Relaxed structures: HfV2O6

Films of HfV2O6 with (110) faces were cut to different thicknesses. Each has the bulk's composition, and bare surfaces. Indices refer to the conventional cell of the ordered crystal (C2/m). The in-plane lattice was held at the bulk's, and all atoms relaxed.

The (110) surface of HfV2O6 (C2/m), 6.5 Å film, spin-polarized, relaxed in HSE06:
18
Lattice="7.0249 -0.0389 0 -0.6612 5.4105 0 0 0 18.8383" pbc="T T F"
O 1.078 0.531 6.429
O 3.706 1.876 7.042
V 1.885 1.797 7.175
O 1.248 3.392 7.324
O 5.802 0.052 7.797
Hf -0.052 4.691 8.082
V 4.91 1.436 8.173
O 5.874 2.937 8.657
O 1.806 0.871 8.814
O 4.575 1.37 10.025
O -0.154 4.714 10.182
V 1.471 0.804 10.666
Hf 5.772 2.96 10.757
O 0.579 2.188 11.041
O 4.472 4.259 11.515
V 4.497 0.443 11.663
O 2.675 0.364 11.796
O 5.303 1.71 12.41

The (110) surface of HfV2O6 (C2/m), 6.5 Å film, spin-polarized, relaxed in PBEsol:
18
Lattice="6.9888 -0.0011 0 -0.6285 5.4624 0 0 0 18.8383" pbc="T T F"
O 1.157 0.519 6.464
O 3.681 1.892 6.948
V 1.954 1.758 7.285
O 1.22 3.331 7.35
O 5.816 0.078 7.755
V 4.935 1.509 8.134
Hf -0.016 4.72 8.086
O 5.845 3.024 8.665
O 1.815 0.903 8.87
O 4.546 1.396 9.968
O -0.113 4.737 10.173
V 1.426 0.789 10.704
Hf 5.748 3.041 10.752
O 0.544 2.221 11.083
O 4.513 4.43 11.488
V 4.407 0.541 11.553
O 2.679 0.406 11.89
O 5.203 1.78 12.375

The (110) surface of HfV2O6 (C2/m), 6.5 Å film, spin-polarized, relaxed in r2SCAN:
18
Lattice="7.0503 -0.0409 0 -0.6652 5.4003 0 0 0 18.8383" pbc="T T F"
O 1.05 0.582 6.453
O 3.696 1.849 7.037
V 1.892 1.828 7.219
O 1.294 3.449 7.352
O 5.797 -0.02 7.756
V 4.945 1.408 8.143
Hf -0.066 4.703 8.093
O 5.952 2.894 8.649
O 1.792 0.904 8.844
O 4.611 1.33 9.995
O -0.213 4.741 10.19
V 1.458 0.827 10.695
Hf 5.805 2.932 10.745
O 0.607 2.255 11.082
O 4.445 4.186 11.487
V 4.511 0.406 11.62
O 2.708 0.386 11.801
O 5.354 1.652 12.386

The (110) surface of HfV2O6 (C2/m), 9.7 Å film, spin-polarized, relaxed in HSE06:
27
Lattice="7.0249 -0.0389 0 -0.6612 5.4105 0 0 0 22.0641" pbc="T T F"
O 0.879 0.443 6.567
V 1.87 1.759 7.043
O 3.638 2.235 6.966
O 0.866 3.178 7.321
O 5.441 0.195 8.041
Hf -0.478 4.474 7.975
V 4.401 1.447 8.449
O 2.528 0.8 8.495
O 5.602 2.895 9.047
O 0.091 4.883 9.837
V 2 0.889 10.275
O 3.854 1.369 10.346
O 1.035 2.198 10.636
Hf 6.375 3.284 11.032
O 4.69 4.409 11.428
O 1.872 5.238 11.718
V 4.387 0.308 11.789
O 5.635 1.724 12.227
O 0.124 3.712 13.017
O 3.859 0.397 13.569
V 1.325 5.161 13.615
O 0.946 1.002 14.023
Hf 6.204 2.134 14.089
O 4.86 3.429 14.743
V 3.856 4.848 15.021
O 2.088 4.372 15.098
O 5.508 0.754 15.497

The (110) surface of HfV2O6 (C2/m), 9.7 Å film, spin-polarized, relaxed in PBEsol:
27
Lattice="6.9888 -0.0011 0 -0.6285 5.4624 0 0 0 22.0641" pbc="T T F"
O 0.886 0.364 6.59
O 3.615 2.25 6.995
V 1.838 1.72 7.084
O 0.821 3.123 7.315
O 5.423 0.211 8.044
Hf -0.487 4.484 7.978
O 2.561 0.777 8.5
V 4.393 1.5 8.457
O 5.551 2.948 9.069
O 0.153 4.876 9.809
V 1.986 0.857 10.262
O 3.833 1.387 10.334
O 0.992 2.172 10.636
Hf 6.361 3.353 11.032
O 4.74 4.535 11.428
O 1.899 5.32 11.73
V 4.375 0.387 11.802
O 5.58 1.831 12.255
O 0.181 3.759 12.995
O 3.8 0.467 13.564
V 1.34 5.206 13.607
O 0.938 1.033 14.02
Hf 6.22 2.222 14.086
O 4.912 3.583 14.749
V 3.894 4.986 14.98
O 2.118 4.457 15.069
O 5.475 0.88 15.474

The (110) surface of HfV2O6 (C2/m), 9.7 Å film, spin-polarized, relaxed in r2SCAN:
27
Lattice="7.0503 -0.0409 0 -0.6652 5.4003 0 0 0 22.0641" pbc="T T F"
O 0.863 0.444 6.572
O 3.65 2.241 6.992
V 1.869 1.755 7.07
O 0.882 3.184 7.348
O 5.455 0.159 8.032
Hf -0.486 4.478 7.989
O 2.546 0.758 8.495
V 4.424 1.436 8.453
O 5.638 2.873 9.049
O 0.059 4.902 9.853
V 2.006 0.898 10.277
O 3.872 1.364 10.344
O 1.06 2.241 10.638
Hf 6.397 3.276 11.032
O 4.685 4.352 11.426
O 1.873 5.229 11.72
V 4.403 0.295 11.787
O 5.686 1.691 12.211
O 0.106 3.72 13.015
O 3.864 0.435 13.569
V 1.321 5.157 13.611
O 0.955 1.034 14.032
Hf 6.231 2.115 14.075
O 4.863 3.409 14.716
V 3.876 4.838 14.994
O 2.094 4.352 15.072
O 5.546 0.749 15.492

The (110) surface of HfV2O6 (C2/m), 12.9 Å film, spin-polarized, relaxed in HSE06:
36
Lattice="7.0249 -0.0389 0 -0.6612 5.4105 0 0 0 25.2898" pbc="T T F"
O 0.892 0.465 6.569
V 1.889 1.77 7.05
O 3.655 2.213 6.959
O 0.913 3.203 7.347
Hf -0.416 4.506 8.01
O 5.478 0.217 8.083
O 2.538 0.792 8.51
V 4.415 1.453 8.456
O 5.594 2.927 8.995
O 0.111 4.853 9.889
V 1.994 0.904 10.272
O 3.898 1.47 10.378
O 0.965 2.16 10.625
Hf 6.232 3.193 11.009
O 4.694 4.495 11.414
O 1.939 5.269 11.67
V 4.437 0.4 11.846
O 5.649 1.763 12.393
O 0.083 3.8 12.897
V 1.295 5.164 13.444
O 3.793 0.295 13.62
O 1.038 1.069 13.875
Hf 6.525 2.332 14.28
O 4.767 3.404 14.664
O 1.834 4.094 14.912
V 3.737 4.66 15.017
O 5.621 0.71 15.4
O 0.138 2.637 16.295
V 1.316 4.111 16.834
O 3.194 4.772 16.78
O 0.254 5.347 17.207
Hf 6.148 1.058 17.28
O 4.818 2.361 17.943
V 3.843 3.794 18.24
O 2.077 3.351 18.33
O 4.84 5.099 18.721

The (110) surface of HfV2O6 (C2/m), 12.9 Å film, spin-polarized, relaxed in PBEsol:
36
Lattice="6.9888 -0.0011 0 -0.6285 5.4624 0 0 0 25.2898" pbc="T T F"
O 0.902 0.378 6.582
O 3.633 2.199 6.982
V 1.862 1.713 7.094
O 0.89 3.142 7.357
Hf -0.404 4.508 8.028
O 5.485 0.233 8.095
O 2.575 0.734 8.509
V 4.411 1.489 8.465
O 5.532 2.988 8.985
O 0.171 4.814 9.895
V 1.963 0.854 10.246
O 3.871 1.483 10.362
O 0.883 2.106 10.596
Hf 6.19 3.216 11.01
O 4.724 4.598 11.399
O 1.957 5.378 11.687
V 4.425 0.464 11.849
O 5.588 1.842 12.448
O 0.145 3.81 12.842
V 1.308 5.188 13.441
O 3.775 0.274 13.603
O 1.008 1.054 13.891
Hf 6.532 2.435 14.28
O 4.849 3.546 14.694
O 1.862 4.169 14.928
V 3.769 4.798 15.043
O 5.562 0.838 15.395
O 0.2 2.664 16.304
V 1.322 4.163 16.825
O 3.158 4.918 16.781
O 0.248 5.42 17.194
Hf 6.136 1.144 17.262
O 4.843 2.511 17.932
V 3.871 3.939 18.196
O 2.099 3.453 18.308
O 4.831 5.274 18.708

The (110) surface of HfV2O6 (C2/m), 12.9 Å film, spin-polarized, relaxed in r2SCAN:
36
Lattice="7.0503 -0.0409 0 -0.6652 5.4003 0 0 0 25.2898" pbc="T T F"
O 0.886 0.464 6.57
O 3.678 2.205 6.979
V 1.9 1.761 7.074
O 0.95 3.207 7.38
Hf -0.401 4.509 8.031
O 5.512 0.18 8.084
O 2.561 0.744 8.51
V 4.449 1.437 8.46
O 5.638 2.908 8.98
O 0.093 4.855 9.92
V 1.999 0.91 10.273
O 3.926 1.481 10.38
O 0.971 2.189 10.629
Hf 6.237 3.163 11.007
O 4.685 4.446 11.395
O 1.944 5.275 11.673
V 4.458 0.391 11.845
O 5.69 1.736 12.409
O 0.061 3.816 12.881
V 1.293 5.161 13.445
O 3.807 0.277 13.617
O 1.065 1.106 13.895
Hf 6.564 2.348 14.282
O 4.78 3.363 14.661
O 1.825 4.07 14.91
V 3.751 4.642 15.017
O 5.658 0.697 15.37
O 0.113 2.643 16.31
V 1.302 4.115 16.83
O 3.19 4.807 16.779
O 0.239 5.371 17.205
Hf 6.151 1.042 17.259
O 4.801 2.344 17.91
V 3.851 3.791 18.215
O 2.073 3.346 18.311
O 4.865 5.088 18.719
